Relaxed structures: Cs2AgInCl6

In Cs2AgInCl6, one Cl atom in 18 was replaced by S, Se or Te. All runs used one cell of 30 atoms, in which the atoms and the lattice relaxed.

Cs2AgInCl6 (I4/mmm), relaxed in r2SCAN:
{"group": "I4/mmm", "cell": {"a": 7.437, "c": 10.514}, "sites": [["Ag", "2a", 0, 0, 0], ["Cl", "4e", 0, 0, 0.2586], ["Cl", "8h", 0.2413, 0.2413, 0.5], ["Cs", "4d", 0, 0.5, 0.25], ["In", "2b", 0, 0, 0.5]]}

Cs2AgInCl6 (I4/mmm), relaxed in PBEsol:
{"group": "I4/mmm", "cell": {"a": 7.344, "c": 10.379}, "sites": [["Ag", "2a", 0, 0, 0], ["Cl", "4e", 0, 0, 0.2561], ["Cl", "8h", 0.2438, 0.2438, 0.5], ["Cs", "4d", 0, 0.5, 0.25], ["In", "2b", 0, 0, 0.5]]}

Cs2AgInCl6 (I4/mmm), relaxed in r2SCAN+D4:
{"group": "I4/mmm", "cell": {"a": 7.406, "c": 10.47}, "sites": [["Ag", "2a", 0, 0, 0], ["Cl", "4e", 0, 0, 0.2581], ["Cl", "8h", 0.2418, 0.2418, 0.5], ["Cs", "4d", 0, 0.5, 0.25], ["In", "2b", 0, 0, 0.5]]}

Cs2AgInCl6 (I4/mmm), relaxed in HSE06:
{"group": "I4/mmm", "cell": {"a": 7.497, "c": 10.609}, "sites": [["Ag", "2a", 0, 0, 0], ["Cl", "4e", 0, 0, 0.2611], ["Cl", "8h", 0.2391, 0.2391, 0.5], ["Cs", "4d", 0, 0.5, 0.25], ["In", "2b", 0, 0, 0.5]]}

S substituting for Cl in Cs2AgInCl6 (I4/mmm), 1 in 18, spin-polarized, relaxed in r2SCAN:
30
Lattice="-3.7294 -2.1531 -6.09 3.7294 -6.4594 0 -14.792 -4.2338 5.9876" pbc="T T T"
Cs -3.708 -6.447 -4.585
Cl -5.582 -3.223 -4.577
Cl -0.025 -6.389 -4.487
Cl -1.816 -3.286 -4.487
In -7.384 -4.263 -3.106
In -0.016 -4.315 -3.032
Cl -3.67 -8.658 -1.627
Cl -11.108 -8.617 -1.624
Cs -7.399 -8.578 -1.572
Cl -1.81 -5.351 -1.567
Cl 1.766 -5.355 -1.562
Cl -13.017 -5.311 -1.624
Cl -9.175 -5.297 -1.644
Cl -5.603 -5.309 -1.627
Cl -0.025 -2.252 -1.562
Cs -3.708 -2.141 -1.54
Ag -11.086 -6.401 -0.083
Ag -3.71 -6.448 -0.016
Cs -11.09 -10.709 1.443
Cl -13.021 -7.518 1.497
Cl -9.199 -7.515 1.493
Cl -5.618 -7.55 1.542
Cl -1.736 -7.541 1.53
Cs -7.399 -4.272 1.473
Cl -11.108 -4.209 1.493
Cl -3.67 -4.192 1.53
In -7.414 -8.587 3.008
S -9.193 -9.614 4.461
Cs -11.09 -6.403 4.488
Ag -10.954 -10.63 5.899

S substituting for Cl in Cs2AgInCl6 (I4/mmm), 1 in 18, spin-polarized, relaxed in PBEsol:
30
Lattice="-3.6794 -2.1243 -6.0085 3.6794 -6.373 0 -14.5899 -4.1748 5.9041" pbc="T T T"
Cs -3.655 -6.359 -4.527
Cl -5.478 -3.163 -4.54
Cl -0.029 -6.326 -4.438
Cl -1.814 -3.235 -4.438
In -7.281 -4.204 -3.068
In -0.017 -4.258 -2.99
Cl -10.951 -8.471 -1.591
Cl -3.614 -8.517 -1.596
Cl -12.812 -5.248 -1.591
Cl -9.064 -5.233 -1.612
Cl -5.503 -5.244 -1.596
Cs -7.302 -8.464 -1.549
Cl -1.81 -5.293 -1.527
Cl 1.756 -5.296 -1.523
Cl -0.029 -2.204 -1.523
Cs -3.655 -2.11 -1.522
Ag -10.934 -6.313 -0.085
Ag -3.668 -6.366 -0.009
Cs -10.934 -10.562 1.417
Cl -9.09 -7.397 1.448
Cl -10.951 -4.174 1.448
Cl -12.827 -7.406 1.461
Cl -5.528 -7.44 1.509
Cl -1.724 -7.426 1.489
Cs -7.302 -4.216 1.456
Cl -3.614 -4.153 1.489
In -7.327 -8.479 2.979
S -9.089 -9.496 4.417
Cs -10.934 -6.313 4.422
Ag -10.811 -10.491 5.823

S substituting for Cl in Cs2AgInCl6 (I4/mmm), 1 in 18, spin-polarized, relaxed in r2SCAN+D4:
30
Lattice="-3.7086 -2.1412 -6.0562 3.7086 -6.4236 0 -14.7362 -4.2255 5.9758" pbc="T T T"
Cs -3.691 -6.413 -4.557
Cl -5.551 -3.205 -4.552
Cl -0.027 -6.362 -4.466
Cl -1.815 -3.266 -4.466
In -7.35 -4.243 -3.083
In -0.016 -4.292 -3.015
Cl -11.062 -8.569 -1.595
Cl -3.655 -8.606 -1.609
Cs -7.371 -8.538 -1.552
Cl -12.952 -5.296 -1.595
Cl -9.134 -5.273 -1.627
Cl -5.572 -5.286 -1.609
Cl -1.805 -5.325 -1.554
Cl 1.761 -5.33 -1.546
Cl -0.027 -2.233 -1.546
Cs -3.691 -2.131 -1.529
Ag -11.041 -6.375 -0.069
Ag -3.702 -6.42 -0.005
Cs -11.049 -10.662 1.451
Cl -12.973 -7.49 1.508
Cl -9.172 -7.478 1.491
Cl -5.604 -7.518 1.547
Cl -1.738 -7.499 1.521
Cs -7.371 -4.256 1.477
Cl -11.062 -4.204 1.491
Cl -3.655 -4.179 1.521
In -7.397 -8.553 3.012
S -9.167 -9.575 4.456
Cs -11.049 -6.379 4.479
Ag -10.921 -10.588 5.889

S substituting for Cl in Cs2AgInCl6 (I4/mmm), 1 in 18, spin-polarized, relaxed in HSE06:
30
Lattice="-3.769 -2.1761 -6.1548 3.769 -6.5282 0 -14.917 -4.2602 6.0249" pbc="T T T"
Cs -3.741 -6.512 -4.639
Cl -5.665 -3.271 -4.607
Cl -0.013 -6.424 -4.527
Cl -1.801 -3.327 -4.527
In -0.008 -4.357 -3.071
In -7.46 -4.307 -3.142
Cl -3.707 -8.773 -1.664
Cl -11.217 -8.74 -1.674
Cl -5.682 -5.352 -1.664
Cl -13.178 -5.344 -1.674
Cl -9.255 -5.344 -1.675
Cs -7.459 -8.658 -1.604
Cl -1.802 -5.392 -1.606
Cl 1.775 -5.392 -1.607
Cl -0.013 -2.295 -1.607
Cs -3.741 -2.16 -1.562
Ag -11.185 -6.458 -0.1
Ag -3.72 -6.5 -0.04
Cs -11.184 -10.809 1.438
Cl -13.135 -7.584 1.493
Cl -9.257 -7.608 1.528
Cl -5.664 -7.622 1.548
Cs -7.459 -4.306 1.474
Cl -11.217 -4.212 1.528
Cl -1.732 -7.633 1.562
Cl -3.707 -4.211 1.562
In -7.449 -8.653 3.005
S -9.251 -9.693 4.476
Cs -11.184 -6.457 4.516
Ag -11.041 -10.727 5.938

Se substituting for Cl in Cs2AgInCl6 (I4/mmm), 1 in 18, spin-polarized, relaxed in r2SCAN:
30
Lattice="-3.7359 -2.1569 -6.1007 3.7359 -6.4708 0 -14.8781 -4.276 6.0472" pbc="T T T"
Cs -3.731 -6.468 -4.58
Cl -5.634 -3.253 -4.551
Cl -0.026 -6.394 -4.489
Cl -1.815 -3.296 -4.489
In -7.44 -4.295 -3.077
In -0.018 -4.324 -3.036
Cl -3.702 -8.689 -1.611
Cl -11.144 -8.645 -1.616
Cs -7.432 -8.605 -1.558
Cl -1.819 -5.364 -1.565
Cl 1.763 -5.362 -1.569
Cl -13.058 -5.328 -1.616
Cl -9.224 -5.325 -1.62
Cl -5.64 -5.332 -1.611
Cl -0.026 -2.264 -1.569
Cs -3.731 -2.154 -1.53
Ag -3.715 -6.459 -0.017
Ag -11.152 -6.438 -0.046
Ag 0.001 0 0
Cs -11.151 -10.752 1.479
Cl -13.099 -7.562 1.544
Cl -5.63 -7.564 1.546
Cl -9.229 -7.539 1.511
Cs -7.432 -4.291 1.492
Cl -11.144 -4.223 1.511
Cl -1.763 -7.57 1.555
Cl -3.702 -4.213 1.555
In -7.414 -8.594 3.003
Se -9.282 -9.673 4.529
Cs -11.151 -6.438 4.529

Se substituting for Cl in Cs2AgInCl6 (I4/mmm), 1 in 18, spin-polarized, relaxed in PBEsol:
30
Lattice="-3.6775 -2.1232 -6.0053 3.6775 -6.3695 0 -14.7 -4.2407 5.9973" pbc="T T T"
Cs -3.679 -6.37 -4.503
Cl -5.532 -3.194 -4.491
Cl -0.032 -6.326 -4.434
Cl -1.818 -3.234 -4.434
In -0.019 -4.257 -2.987
In -7.337 -4.236 -3.018
Cl -3.654 -8.533 -1.559
Cl -9.109 -5.259 -1.571
Cl -5.539 -5.267 -1.559
Cl -11.003 -8.492 -1.537
Cs -7.348 -8.489 -1.507
Cl -12.856 -5.283 -1.537
Cl -1.816 -5.295 -1.52
Cl 1.753 -5.296 -1.519
Cl -0.032 -2.204 -1.519
Cs -3.679 -2.124 -1.5
Ag -11.007 -6.355 -0.021
Ag -3.683 -6.373 0.005
Ag 0.001 0.001 -0.001
Cs -11.02 -10.609 1.491
Cl -5.567 -7.46 1.543
Cl -9.15 -7.422 1.489
Cl -1.768 -7.444 1.52
Cl -11.003 -4.213 1.489
Cs -7.348 -4.242 1.495
Cl -3.654 -4.179 1.52
Cl -12.935 -7.468 1.554
In -7.35 -8.49 2.998
Se -9.199 -9.557 4.508
Cs -11.02 -6.362 4.494

Se substituting for Cl in Cs2AgInCl6 (I4/mmm), 1 in 18, spin-polarized, relaxed in r2SCAN+D4:
30
Lattice="-3.7152 -2.145 -6.067 3.7152 -6.435 0 -14.8254 -4.2695 6.0379" pbc="T T T"
Cs -3.715 -6.435 -4.55
Cl -0.029 -6.368 -4.468
Cl -1.814 -3.276 -4.468
Cl -5.607 -3.237 -4.523
In -7.407 -4.276 -3.053
In -0.018 -4.301 -3.018
Cl -11.1 -8.597 -1.585
Cl -3.689 -8.639 -1.591
Cl -12.995 -5.314 -1.585
Cl -9.184 -5.302 -1.602
Cl -5.611 -5.31 -1.591
Cl -1.815 -5.338 -1.552
Cl 1.757 -5.337 -1.552
Cl -0.029 -2.245 -1.552
Cs -7.405 -8.565 -1.537
Cs -3.715 -2.145 -1.517
Ag -11.109 -6.414 -0.03
Ag -3.707 -6.43 -0.007
Cs -11.114 -10.707 1.491
Cl -9.204 -7.503 1.51
Cl -1.767 -7.529 1.548
Cs -7.405 -4.275 1.496
Cl -11.1 -4.22 1.51
Cl -3.689 -4.2 1.548
Cl -13.054 -7.537 1.558
Cl -5.617 -7.533 1.552
In -7.398 -8.561 3.007
Se -9.256 -9.634 4.524
Cs -11.114 -6.417 4.524
Ag -11.107 -10.703 6.035

Se substituting for Cl in Cs2AgInCl6 (I4/mmm), 1 in 18, spin-polarized, relaxed in HSE06:
30
Lattice="-3.7693 -2.1762 -6.1553 3.7693 -6.5286 0 -15.0085 -4.3128 6.0992" pbc="T T T"
Ag -3.776 -2.18 -6.15
Cs -3.763 -6.525 -4.622
Cl -5.706 -3.294 -4.574
Cl -0.018 -6.423 -4.52
Cl -1.802 -3.332 -4.52
In -0.013 -4.36 -3.067
In -7.509 -4.335 -3.102
Cl -11.246 -8.753 -1.649
Cl -3.737 -8.791 -1.64
Cs -7.497 -8.681 -1.573
Cl -13.204 -5.363 -1.649
Cl -9.294 -5.366 -1.644
Cl -5.712 -5.369 -1.64
Cl -1.817 -5.401 -1.594
Cl 1.767 -5.393 -1.606
Cl -0.018 -2.302 -1.606
Cs -3.763 -2.172 -1.544
Ag -11.256 -6.499 -0.042
Ag -3.734 -6.508 -0.029
Cs -11.253 -10.849 1.494
Cl -9.289 -7.623 1.548
Cs -7.497 -4.328 1.505
Cl -11.246 -4.233 1.548
Cl -1.761 -7.65 1.586
Cl -13.223 -7.634 1.563
Cl -5.691 -7.638 1.569
Cl -3.737 -4.229 1.586
In -7.471 -8.666 3.023
Se -9.356 -9.754 4.562
Cs -11.253 -6.497 4.571

Te substituting for Cl in Cs2AgInCl6 (I4/mmm), 1 in 18, spin-polarized, relaxed in r2SCAN:
30
Lattice="-3.7525 -2.1665 -6.1278 3.7525 -6.4995 0 -15.0064 -4.3309 6.1249" pbc="T T T"
Ag -3.873 -2.236 -6.029
Cs -3.773 -6.511 -4.579
Cl -0.04 -6.416 -4.488
Cl -5.712 -3.298 -4.528
Cl -1.824 -3.326 -4.488
In -0.031 -4.351 -3.038
In -7.523 -4.344 -3.049
Cl -11.188 -8.679 -1.627
Cs -7.478 -8.65 -1.554
Cl -3.744 -8.75 -1.601
Cl -9.297 -5.367 -1.601
Cl -5.697 -5.367 -1.601
Cl -1.846 -5.399 -1.557
Cl 1.744 -5.386 -1.574
Cl -13.11 -5.349 -1.627
Cl -0.04 -2.296 -1.574
Cs -3.773 -2.178 -1.515
Ag -11.255 -6.498 -0.002
Ag -3.729 -6.486 -0.019
Cs -11.235 -10.819 1.513
Cl -9.265 -7.569 1.513
Cl -5.646 -7.593 1.546
Cs -7.478 -4.317 1.51
Cl -11.188 -4.239 1.513
Cl -13.222 -7.633 1.604
Cl -1.791 -7.622 1.588
Cl -3.744 -4.24 1.588
In -7.418 -8.616 2.992
Te -9.42 -9.772 4.627
Cs -11.235 -6.486 4.577

Te substituting for Cl in Cs2AgInCl6 (I4/mmm), 1 in 18, spin-polarized, relaxed in PBEsol:
30
Lattice="-3.6862 -2.1282 -6.0195 3.6862 -6.3846 0 -14.8463 -4.3151 6.1025" pbc="T T T"
Ag -3.799 -2.194 -5.927
Cs -3.721 -6.405 -4.486
Cl -0.049 -6.343 -4.425
Cl -1.832 -3.255 -4.425
Cl -5.611 -3.24 -4.448
In -7.419 -4.283 -2.972
In -0.031 -4.274 -2.985
Cl -3.706 -8.58 -1.528
Cl -11.063 -8.527 -1.51
Cs -7.404 -8.531 -1.479
Cl -12.916 -5.317 -1.51
Cl -9.181 -5.301 -1.533
Cl -5.597 -5.304 -1.528
Cl -1.84 -5.319 -1.507
Cl 1.734 -5.314 -1.514
Cl -0.049 -2.226 -1.514
Cs -3.721 -2.149 -1.476
Ag -11.106 -6.412 0.039
Ag -3.7 -6.393 0.012
Cl -9.209 -7.457 1.517
Cs -7.404 -4.275 1.531
Cl -11.063 -4.247 1.517
Cs -11.124 -10.679 1.558
Cl -5.597 -7.488 1.56
Cl -1.814 -7.488 1.56
Cl -3.706 -4.212 1.56
Cl -13.08 -7.552 1.651
In -7.363 -8.508 3.003
Te -9.345 -9.652 4.62
Cs -11.124 -6.422 4.568

Te substituting for Cl in Cs2AgInCl6 (I4/mmm), 1 in 18, spin-polarized, relaxed in r2SCAN+D4:
30
Lattice="-3.7338 -2.1557 -6.0973 3.7338 -6.4671 0 -14.9493 -4.3196 6.1088" pbc="T T T"
Ag -3.856 -2.226 -5.997
Cs -3.758 -6.481 -4.553
Cl -0.039 -6.39 -4.47
Cl -5.687 -3.283 -4.503
Cl -1.82 -3.306 -4.47
In -7.494 -4.327 -3.027
In -0.031 -4.329 -3.023
Cl -3.732 -8.703 -1.584
Cl -11.142 -8.637 -1.606
Cl 1.741 -5.362 -1.563
Cl -13.051 -5.331 -1.606
Cl -9.263 -5.348 -1.583
Cl -5.669 -5.347 -1.584
Cl -0.039 -2.278 -1.563
Cs -7.449 -8.612 -1.539
Cl -1.841 -5.374 -1.546
Cs -3.758 -2.17 -1.504
Ag -11.214 -6.475 0.011
Ag -3.717 -6.457 -0.014
Cs -11.191 -10.773 1.516
Cl -5.624 -7.558 1.543
Cl -9.234 -7.535 1.51
Cs -7.449 -4.301 1.509
Cl -11.142 -4.23 1.51
Cl -13.168 -7.603 1.606
Cl -1.794 -7.585 1.58
Cl -3.732 -4.228 1.58
In -7.392 -8.579 2.987
Te -9.387 -9.731 4.616
Cs -11.191 -6.461 4.565

Te substituting for Cl in Cs2AgInCl6 (I4/mmm), 1 in 18, spin-polarized, relaxed in HSE06:
30
Lattice="-3.7859 -2.1858 -6.1823 3.7859 -6.5574 0 -15.1134 -4.3542 6.1577" pbc="T T T"
Ag -3.913 -2.259 -6.079
Cs -3.798 -6.564 -4.627
Cl -5.764 -3.328 -4.567
Cl -0.033 -6.445 -4.517
Cl -1.813 -3.364 -4.517
In -7.579 -4.376 -3.085
In -0.028 -4.388 -3.068
Cl -11.273 -8.776 -1.672
Cl -13.237 -5.375 -1.672
Cl -3.767 -8.846 -1.642
Cs -7.534 -8.721 -1.576
Cl -9.352 -5.4 -1.637
Cl -5.758 -5.396 -1.642
Cl -1.845 -5.437 -1.585
Cl 1.746 -5.418 -1.611
Cl -0.033 -2.336 -1.611
Cs -3.798 -2.193 -1.536
Ag -11.343 -6.549 -0.012
Ag -3.745 -6.534 -0.033
Cs -11.325 -10.91 1.519
Cl -9.31 -7.643 1.535
Cs -7.534 -4.35 1.515
Cl -11.273 -4.241 1.535
Cl -13.324 -7.693 1.605
Cl -5.696 -7.66 1.56
Cl -1.775 -7.696 1.61
Cl -3.767 -4.247 1.61
In -7.467 -8.683 3.006
Cs -11.325 -6.539 4.61
Te -9.481 -9.845 4.65
